Relaxed structures: V3Pd4

One point defect at a time was put into V3Pd4: V vacancy; Pd-on-V antisite; V-on-Pd antisite (14-fold site). The perfect cell has 28 atoms. Its lattice was held, and the atoms relaxed.

V3Pd4 (P6/mmm), relaxed in r2SCAN:
{"group": "P6/mmm", "cell": {"a": 4.801, "c": 4.935}, "sites": [["Pd", "2d", "1/3", "2/3", 0.5], ["Pd", "2e", 0, 0, 0.2552], ["V", "3f", 0, 0.5, 0]]}

V3Pd4 (P6/mmm), relaxed in PBEsol:
{"group": "P6/mmm", "cell": {"a": 4.765, "c": 4.91}, "sites": [["Pd", "2d", "1/3", "2/3", 0.5], ["Pd", "2e", 0, 0, 0.2548], ["V", "3f", 0, 0.5, 0]]}

A neutral V vacancy in V3Pd4 (P6/mmm), 28-atom cell, relaxed in r2SCAN:
{"group": "Fmmm", "cell": {"a": 9.602, "b": 9.87, "c": 16.631}, "sites": [["Pd", "16j", 0.25, 0.25, 0.1664], ["Pd", "16m", 0, 0.1274, 0.256], ["Pd", "16m", 0, 0.2486, 0.0831], ["Pd", "16o", 0.2456, 0.1281, 0], ["V", "4a", 0, 0, 0], ["V", "8d", 0.25, 0, 0.25], ["V", "16n", 0.1223, 0, 0.3854], ["V", "16n", 0.1282, 0, 0.1278]]}

A neutral V vacancy in V3Pd4 (P6/mmm), 28-atom cell, relaxed in PBEsol:
{"group": "Fmmm", "cell": {"a": 9.53, "b": 9.82, "c": 16.507}, "sites": [["Pd", "16j", 0.25, 0.25, 0.1665], ["Pd", "16m", 0, 0.1272, 0.2562], ["Pd", "16m", 0, 0.2479, 0.0831], ["Pd", "16o", 0.245, 0.128, 0], ["V", "4a", 0, 0, 0], ["V", "8d", 0.25, 0, 0.25], ["V", "16n", 0.1207, 0, 0.3862], ["V", "16n", 0.1289, 0, 0.128]]}

A neutral Pd-on-V antisite in V3Pd4 (P6/mmm), 28-atom cell, relaxed in r2SCAN:
{"group": "Fmmm", "cell": {"a": 9.602, "b": 9.87, "c": 16.631}, "sites": [["Pd", "4b", 0, 0, 0.5], ["Pd", "16j", 0.25, 0.25, 0.1667], ["Pd", "16m", 0, 0.1276, 0.2521], ["Pd", "16m", 0, 0.2442, 0.0838], ["Pd", "16o", 0.2433, 0.1277, 0], ["V", "4a", 0, 0, 0], ["V", "8d", 0.25, 0, 0.25], ["V", "16n", 0.1236, 0, 0.1263], ["V", "16n", 0.1309, 0, 0.3725]]}

A neutral Pd-on-V antisite in V3Pd4 (P6/mmm), 28-atom cell, relaxed in PBEsol:
{"group": "Fmmm", "cell": {"a": 9.53, "b": 9.82, "c": 16.507}, "sites": [["Pd", "4b", 0, 0, 0.5], ["Pd", "16j", 0.25, 0.25, 0.1667], ["Pd", "16m", 0, 0.1275, 0.2517], ["Pd", "16m", 0, 0.245, 0.0838], ["Pd", "16o", 0.2436, 0.1276, 0], ["V", "4a", 0, 0, 0], ["V", "8d", 0.25, 0, 0.25], ["V", "16n", 0.1235, 0, 0.1261], ["V", "16n", 0.1304, 0, 0.3724]]}

A neutral V-on-Pd antisite (14-fold site) in V3Pd4 (P6/mmm), 28-atom cell, relaxed in r2SCAN:
{"group": "Fmm2", "cell": {"a": 9.602, "b": 16.631, "c": 9.87}, "sites": [["Pd", "4a", 0, 0, 0.1249], ["Pd", "4a", 0, 0, 0.3697], ["Pd", "4a", 0, 0, 0.6271], ["Pd", "8b", 0.25, 0.25, 0.1268], ["Pd", "8b", 0.25, 0.25, 0.3714], ["Pd", "8c", 0, 0.1643, 0.7528], ["Pd", "8c", 0, 0.1671, 0.2505], ["Pd", "16e", 0.2458, 0.0824, 0.7536], ["V", "4a", 0, 0, 0.8572], ["V", "8c", 0, 0.2497, 0.4982], ["V", "8d", 0.2464, 0, 0.0031], ["V", "16e", 0.1238, 0.1239, 0.0065], ["V", "16e", 0.1241, 0.1257, 0.4938]]}

A neutral V-on-Pd antisite (14-fold site) in V3Pd4 (P6/mmm), 28-atom cell, relaxed in PBEsol:
{"group": "Fmm2", "cell": {"a": 9.53, "b": 16.507, "c": 9.82}, "sites": [["Pd", "4a", 0, 0, 0.124], ["Pd", "4a", 0, 0, 0.3695], ["Pd", "4a", 0, 0, 0.6265], ["Pd", "8b", 0.25, 0.25, 0.127], ["Pd", "8b", 0.25, 0.25, 0.3719], ["Pd", "8c", 0, 0.1646, 0.7528], ["Pd", "8c", 0, 0.167, 0.2507], ["Pd", "16e", 0.2462, 0.0825, 0.7536], ["V", "4a", 0, 0, 0.857], ["V", "8c", 0, 0.2498, 0.4987], ["V", "8d", 0.2469, 0, 0.0026], ["V", "16e", 0.1239, 0.1241, 0.0058], ["V", "16e", 0.1243, 0.1256, 0.4945]]}
